Relaxed structures: BaRu2As2

In BaRu2As2, one As atom in 10 was replaced by Si, P or Ge. All runs used one cell of 25 atoms, in which the atoms and the lattice relaxed.

Si substituting for As in BaRu2As2 (I4/mmm), 1 in 10, relaxed in PBE (VASP):
{"group": "I4", "cell": {"a": 9.41, "c": 12.18}, "sites": [["As", "2a", 0, 0, 0.2437], ["As", "8c", 0.0992, 0.7002, 0.751], ["As", "8c", 0.0994, 0.7023, 0.4514], ["Ba", "2a", 0, 0, 0.6025], ["Ba", "8c", 0.1009, 0.6999, 0.0999], ["Ru", "4b", 0, 0.5, 0.352], ["Ru", "8c", 0.0989, 0.1991, 0.3482], ["Ru", "8c", 0.1005, 0.2001, 0.8524], ["Si", "2a", 0, 0, 0.9381]]}

P substituting for As in BaRu2As2 (I4/mmm), 1 in 10, relaxed in PBE (VASP):
{"group": "I4", "cell": {"a": 9.351, "c": 12.313}, "sites": [["As", "2a", 0, 0, 0.2484], ["As", "8c", 0.0998, 0.6997, 0.7494], ["As", "8c", 0.1003, 0.7001, 0.4517], ["Ba", "2a", 0, 0, 0.6009], ["Ba", "8c", 0.099, 0.7032, 0.0992], ["P", "2a", 0, 0, 0.938], ["Ru", "4b", 0, 0.5, 0.3508], ["Ru", "8c", 0.0985, 0.1969, 0.8521], ["Ru", "8c", 0.1001, 0.2002, 0.3503]]}

Ge substituting for As in BaRu2As2 (I4/mmm), 1 in 10, relaxed in PBE (VASP):
{"group": "I4", "cell": {"a": 9.42, "c": 12.203}, "sites": [["As", "2a", 0, 0, 0.2455], ["As", "8c", 0.0993, 0.7006, 0.7504], ["As", "8c", 0.0997, 0.7016, 0.4503], ["Ba", "2a", 0, 0, 0.601], ["Ba", "8c", 0.1012, 0.6983, 0.1006], ["Ge", "2a", 0, 0, 0.9515], ["Ru", "4b", 0, 0.5, 0.351], ["Ru", "8c", 0.099, 0.1993, 0.3482], ["Ru", "8c", 0.101, 0.2012, 0.8506]]}
